Relaxed structures: GaB4P5

In GaB4P5, one Ga atom in 4 was replaced by Al or Sn. All runs used one cell of 40 atoms, in which the atoms and the lattice relaxed.

GaB4P5 (R3m), relaxed in HSE06:
{"group": "R3m", "cell": {"a": 3.315, "c": 41.367}, "sites": [["B", "3a", 0, 0, 0.2017], ["B", "3a", 0, 0, 0.5978], ["B", "3a", 0, 0, 0.8058], ["B", "3a", 0, 0, 0.9939], ["Ga", "3a", 0, 0, 0.3989], ["P", "3a", 0, 0, 0.1543], ["P", "3a", 0, 0, 0.3424], ["P", "3a", 0, 0, 0.5503], ["P", "3a", 0, 0, 0.7585], ["P", "3a", 0, 0, 0.9464]]}

Al substituting for Ga in GaB4P5 (R3m), 1 in 4, relaxed in r2SCAN:
{"group": "R3m", "cell": {"a": 6.639, "c": 41.511}, "sites": [["Al", "3a", 0, 0, 0.8988], ["B", "3a", 0, 0, 0.0976], ["B", "3a", 0, 0, 0.3057], ["B", "3a", 0, 0, 0.4941], ["B", "3a", 0, 0, 0.7018], ["B", "9b", 0.0002, 0.5001, 0.0978], ["B", "9b", 0.0011, 0.5005, 0.3058], ["B", "9b", 0.1667, 0.3334, 0.035], ["B", "9b", 0.167, 0.334, 0.8271], ["Ga", "9b", 0.1667, 0.3335, 0.2322], ["P", "3a", 0, 0, 0.0503], ["P", "3a", 0, 0, 0.2585], ["P", "3a", 0, 0, 0.4465], ["P", "3a", 0, 0, 0.6545], ["P", "3a", 0, 0, 0.8421], ["P", "9b", 0.0001, 0.5001, 0.0504], ["P", "9b", 0.0003, 0.5001, 0.8426], ["P", "9b", 0.1667, 0.3334, 0.9876], ["P", "9b", 0.1669, 0.3339, 0.7797], ["P", "9b", 0.1675, 0.335, 0.5918]]}

Al substituting for Ga in GaB4P5 (R3m), 1 in 4, relaxed in PBEsol:
{"group": "R3m", "cell": {"a": 6.582, "c": 41.536}, "sites": [["Al", "3a", 0, 0, 0.602], ["B", "3a", 0, 0, 0.0063], ["B", "3a", 0, 0, 0.1939], ["B", "3a", 0, 0, 0.4025], ["B", "3a", 0, 0, 0.7979], ["B", "9b", 0, 0.5, 0.7981], ["B", "9b", 0.0008, 0.5004, 0.0066], ["B", "9b", 0.1668, 0.3335, 0.7356], ["B", "9b", 0.1673, 0.3345, 0.5271], ["Ga", "9b", 0.0001, 0.5001, 0.6017], ["P", "3a", 0, 0, 0.0536], ["P", "3a", 0, 0, 0.2408], ["P", "3a", 0, 0, 0.4496], ["P", "3a", 0, 0, 0.6585], ["P", "3a", 0, 0, 0.8451], ["P", "9b", 0.0001, 0.5, 0.8454], ["P", "9b", 0.0007, 0.5004, 0.0539], ["P", "9b", 0.0025, 0.5012, 0.2408], ["P", "9b", 0.1667, 0.3335, 0.7828], ["P", "9b", 0.1668, 0.3336, 0.9913]]}

Al substituting for Ga in GaB4P5 (R3m), 1 in 4, relaxed in HSE06:
{"group": "R3m", "cell": {"a": 6.625, "c": 41.439}, "sites": [["Al", "3a", 0, 0, 0.1011], ["B", "3a", 0, 0, 0.2981], ["B", "3a", 0, 0, 0.5061], ["B", "3a", 0, 0, 0.6941], ["B", "3a", 0, 0, 0.9024], ["B", "9b", 0, 0.5, 0.2983], ["B", "9b", 0.0006, 0.5003, 0.5063], ["B", "9b", 0.1667, 0.3335, 0.2356], ["B", "9b", 0.1672, 0.3344, 0.0274], ["Ga", "9b", 0.1667, 0.3334, 0.4345], ["P", "3a", 0, 0, 0.158], ["P", "3a", 0, 0, 0.3454], ["P", "3a", 0, 0, 0.5536], ["P", "3a", 0, 0, 0.7413], ["P", "3a", 0, 0, 0.9497], ["P", "9b", 0.0001, 0.5, 0.3457], ["P", "9b", 0.0004, 0.5002, 0.5537], ["P", "9b", 0.0018, 0.5009, 0.7413], ["P", "9b", 0.1667, 0.3335, 0.283], ["P", "9b", 0.1668, 0.3336, 0.491]]}

Sn substituting for Ga in GaB4P5 (R3m), 1 in 4, relaxed in r2SCAN:
{"group": "R3m", "cell": {"a": 6.646, "c": 41.902}, "sites": [["B", "3a", 0, 0, 0.2974], ["B", "3a", 0, 0, 0.5065], ["B", "3a", 0, 0, 0.6943], ["B", "3a", 0, 0, 0.903], ["B", "9b", 0.0008, 0.5004, 0.2981], ["B", "9b", 0.0032, 0.5016, 0.5072], ["B", "9b", 0.167, 0.334, 0.0262], ["B", "9b", 0.1671, 0.3341, 0.2356], ["Ga", "9b", 0.1675, 0.335, 0.435], ["P", "3a", 0, 0, 0.1618], ["P", "3a", 0, 0, 0.3442], ["P", "3a", 0, 0, 0.5537], ["P", "3a", 0, 0, 0.7417], ["P", "3a", 0, 0, 0.9499], ["P", "9b", 0.0008, 0.5004, 0.1579], ["P", "9b", 0.0011, 0.5006, 0.3452], ["P", "9b", 0.0016, 0.5008, 0.5542], ["P", "9b", 0.167, 0.334, 0.2826], ["P", "9b", 0.1754, 0.3508, 0.073], ["Sn", "3a", 0, 0, 0.1022]]}

Sn substituting for Ga in GaB4P5 (R3m), 1 in 4, relaxed in PBEsol:
{"group": "R3m", "cell": {"a": 6.578, "c": 42.015}, "sites": [["B", "3a", 0, 0, 0.2028], ["B", "3a", 0, 0, 0.5968], ["B", "3a", 0, 0, 0.8061], ["B", "3a", 0, 0, 0.9931], ["B", "9b", 0.0008, 0.5004, 0.5976], ["B", "9b", 0.001, 0.5005, 0.8076], ["B", "9b", 0.1671, 0.3343, 0.5354], ["B", "9b", 0.1683, 0.3366, 0.3257], ["Ga", "9b", 0.0025, 0.5013, 0.3975], ["P", "3a", 0, 0, 0.1563], ["P", "3a", 0, 0, 0.3376], ["P", "3a", 0, 0, 0.5501], ["P", "3a", 0, 0, 0.759], ["P", "3a", 0, 0, 0.9461], ["P", "9b", 0.0007, 0.5004, 0.5508], ["P", "9b", 0.0211, 0.5105, 0.7612], ["P", "9b", 0.1669, 0.3339, 0.6748], ["P", "9b", 0.1673, 0.3345, 0.4886], ["P", "9b", 0.1675, 0.335, 0.2789], ["Sn", "3a", 0, 0, 0.3974]]}

Sn substituting for Ga in GaB4P5 (R3m), 1 in 4, relaxed in HSE06:
{"group": "R3m", "cell": {"a": 6.628, "c": 41.826}, "sites": [["B", "3a", 0, 0, 0.097], ["B", "3a", 0, 0, 0.3059], ["B", "3a", 0, 0, 0.4933], ["B", "3a", 0, 0, 0.7026], ["B", "9b", 0.0006, 0.5003, 0.3072], ["B", "9b", 0.0007, 0.5004, 0.0976], ["B", "9b", 0.167, 0.3341, 0.0353], ["B", "9b", 0.1682, 0.3364, 0.8261], ["Ga", "9b", 0.0021, 0.5011, 0.8982], ["P", "3a", 0, 0, 0.0501], ["P", "3a", 0, 0, 0.2586], ["P", "3a", 0, 0, 0.4462], ["P", "3a", 0, 0, 0.6558], ["P", "3a", 0, 0, 0.8384], ["P", "9b", 0.0006, 0.5003, 0.0507], ["P", "9b", 0.0178, 0.5089, 0.2605], ["P", "9b", 0.167, 0.334, 0.1752], ["P", "9b", 0.1672, 0.3344, 0.9882], ["P", "9b", 0.1673, 0.3347, 0.7791], ["Sn", "3a", 0, 0, 0.898]]}
